Relaxed structures: Hf3Zr3N4O6

In Hf3Zr3N4O6, one N atom in 8 (site 4 of 4) was replaced by C or Si. All runs used one cell of 32 atoms, in which the atoms and the lattice relaxed.

Hf3Zr3N4O6 (Cm), relaxed in PBE:
{"group": "Cm", "cell": {"a": 10.585, "b": 4.065, "c": 10.659, "beta": 90.4}, "sites": [["Hf", "2a", 0.1389, 0, 0.5628], ["Hf", "2a", 0.3083, 0.5, 0.751], ["Hf", "2a", 0.352, 0.5, 0.0621], ["N", "2a", 0.197, 0.5, 0.9174], ["N", "2a", 0.2015, 0.5, 0.5738], ["N", "2a", 0.2633, 0.5, 0.2548], ["N", "2a", 0.297, 0, 0.0739], ["O", "2a", 0.0418, 0, 0.116], ["O", "2a", 0.047, 0, 0.3895], ["O", "2a", 0.2483, 0, 0.7462], ["O", "2a", 0.3056, 0, 0.4289], ["O", "2a", 0.4526, 0.5, 0.8847], ["O", "2a", 0.4594, 0.5, 0.6212], ["Zr", "2a", 0.1408, 0, 0.9403], ["Zr", "2a", 0.1914, 0, 0.243], ["Zr", "2a", 0.3551, 0.5, 0.4345]]}

Hf3Zr3N4O6 (Cm), relaxed in r2SCAN+D3(BJ)-ATM:
{"group": "Cm", "cell": {"a": 10.511, "b": 4.039, "c": 10.584, "beta": 90.38}, "sites": [["Hf", "2a", 0.1392, 0, 0.5636], ["Hf", "2a", 0.3083, 0.5, 0.7509], ["Hf", "2a", 0.3523, 0.5, 0.0621], ["N", "2a", 0.1966, 0.5, 0.9169], ["N", "2a", 0.201, 0.5, 0.5741], ["N", "2a", 0.2634, 0.5, 0.2547], ["N", "2a", 0.2974, 0, 0.0734], ["O", "2a", 0.0415, 0, 0.1159], ["O", "2a", 0.0475, 0, 0.3899], ["O", "2a", 0.2486, 0, 0.7459], ["O", "2a", 0.3053, 0, 0.4296], ["O", "2a", 0.452, 0.5, 0.8845], ["O", "2a", 0.4593, 0.5, 0.6213], ["Zr", "2a", 0.1405, 0, 0.9394], ["Zr", "2a", 0.1912, 0, 0.2433], ["Zr", "2a", 0.3557, 0.5, 0.4347]]}

C substituting for N (site 4 of 4) in Hf3Zr3N4O6 (Cm), 1 in 8, spin-polarized, relaxed in PBE:
32
Lattice="-5.3071 2.0439 -0.0046 5.3037 6.1231 -0.02 0.0715 -4.0514 -10.6373" pbc="T T T"
Zr -1.421 0.017 -10.001
Zr 3.885 2.054 -10.046
N -2.045 -2.031 -9.77
N -2.007 2.053 -9.76
O 0.566 -0.043 -9.407
O 0.558 4.168 -9.433
Hf 2.097 0.017 -7.991
Hf 2.079 4.094 -8.004
O -2.576 0.012 -7.942
O 2.705 2.058 -7.942
O 0.477 0.02 -6.613
O 0.469 4.092 -6.628
N -2.093 2.061 -6.116
N 3.208 4.104 -6.125
Hf -1.433 0.02 -5.996
Hf -1.441 4.107 -6.011
O -3.212 0.022 -4.579
Zr -3.731 2.063 -4.636
O 2.095 2.066 -4.583
Zr 1.569 4.108 -4.637
O -0.472 4.119 -4.163
O -0.466 0.026 -4.149
N -2.759 2.075 -2.736
N 2.519 4.103 -2.72
Zr -2.001 0.031 -2.587
Zr -2.003 4.094 -2.61
O -0.426 0.047 -1.25
O -0.44 4.036 -1.243
N -3.117 4.088 -0.8
C 2.085 6.126 -0.795
Hf -3.75 2.1 -0.67
Hf 1.555 4.029 -0.657

C substituting for N (site 4 of 4) in Hf3Zr3N4O6 (Cm), 1 in 8, spin-polarized, relaxed in r2SCAN+D3(BJ)-ATM:
32
Lattice="-5.2693 2.0326 -0.0042 5.2659 6.0892 -0.014 0.0685 -4.037 -10.5596" pbc="T T T"
Zr 3.859 2.043 -9.955
Zr -1.408 0.008 -9.915
N -2.03 -2.022 -9.69
N -1.991 2.039 -9.682
O 0.553 4.147 -9.356
O 0.568 -0.056 -9.334
O -2.563 0.009 -7.879
Hf 2.082 0.012 -7.931
O 2.683 2.043 -7.879
Hf 2.064 4.068 -7.939
O 0.473 0.02 -6.562
O 0.466 4.062 -6.576
N -2.073 2.045 -6.071
N 3.191 4.076 -6.079
Hf -1.429 0.015 -5.959
Hf -1.434 4.078 -5.972
O -3.189 0.017 -4.552
Zr 1.556 0.014 -4.598
O 2.083 2.047 -4.554
Zr 1.554 4.079 -4.601
O -0.473 0.02 -4.116
O -0.472 4.09 -4.132
N -2.749 2.056 -2.71
N 2.506 4.075 -2.697
Zr -1.985 0.027 -2.573
Zr -1.984 4.068 -2.592
O -0.425 0.062 -1.238
O -0.432 3.998 -1.231
N -3.091 4.064 -0.788
C 2.05 6.091 -0.778
Hf -3.728 2.098 -0.663
Hf 1.541 3.995 -0.651
